Crystal record: CdVCrO4 (Cmcm)

The starting structure is that of CuCdVO4 (Cmcm), with Cu replaced by Cr.

VASP relaxed the atoms and the lattice in PBE+U, with PBE PAW potentials (O, V_pv, Cr_pv, Cd), a 520 eV cutoff, Gaussian smearing of 0.05 eV, U = 3.25 eV on V d, U = 3.7 eV on Cr d and 5×5×3 k-points along the computed cell's own vectors. r2SCAN was run once at that geometry, with no U, from the same starting spins. Its potential for Cr has the 3p shell in the core. The spins are collinear and spin–orbit coupling is left out, so no moment has an orbital part. An atom's moment is the part within a sphere round it, so the atoms' moments needn't add up to the cell's. In a test, such moments on V to Ni lay typically 0.2 to 0.4 μB from measured ordered moments. In a test, a search of spin orders like the one below ended with antiparallel spins for three in four known antiferromagnets, and with parallel ones for seven in eight ferromagnets.

Computing times, on virtual CPUs of a shared Intel Xeon server
Method | k-points | Work | Runs | Total CPU time
PBE+U (VASP) | 5×5×3 | 1 cell of 14 atoms, relaxed | 6 | 3.4 h
r2SCAN (VASP) | 5×5×3 | 1 cell of 14 atoms, fixed geometry | 1 | 18 min
A total includes any relaxation, mostly from another method's geometry, and further runs for band edges, spin states, other properties or references, whose cells and meshes can differ.

The PBE+U formation energy is against the pure elements, each relaxed by the same method but with no U on V or Cr. It includes the fitted corrections of Wang et al. (2021) that the Materials Project uses: −0.687 eV for each O, −1.700 eV for each V and −1.999 eV for each Cr. In a test on known compounds, such values lay typically 0.05 eV per atom from measured enthalpies, and over 0.18 in one case of ten. It doesn't show whether the crystal is stable against other compounds.

The crystal is orthorhombic, Cmcm (No. 63), with a = 6.008 Å, b = 9.093 Å, c = 6.941 Å. These and the sites are of the conventional cell, and the computed one has 14 atoms.

Element | Site | Position | Spin moment in PBE+U (μB) | Spin moment in r2SCAN (μB)
O | 8f | 0, 0.7405, 0.0270 | −0.06 | −0.07
O | 8g | 0.2655, 0.0062, 1/4 | −0.01 | 0.00
V | 4c | 0, 0.6425, 1/4 | 1.10 | 1.06
Cr | 4c | 0, 0.3184, 1/4 | 3.72 | 3.73
Cd | 4a | 0, 0, 0 | 0.01 | 0.01

Net spin moment of the 14-atom cell: PBE+U gives 10.00 μB, r2SCAN gives 10.00 μB
Formation energy: PBE+U gives −1.888 eV/atom
Volume: PBE+U gives 13.54 Å³ per atom

In PBE+U the state given has parallel spins, and a gap at the computed k-points. Its spins started with sizes of 3 μB on V and 4 μB on Cr. The crystal was first relaxed from a start with parallel spins, and two other patterns of signs were then tried at that geometry. The first state is the one given. The nearest other had antiparallel spins that cancel, and lay 17 meV per atom of Cr or V above it. An order that wasn't tried may lie lower. The relaxation kept the symmetry of the atoms and their starting spins. Any distortions of under 0.02 Å were then averaged out.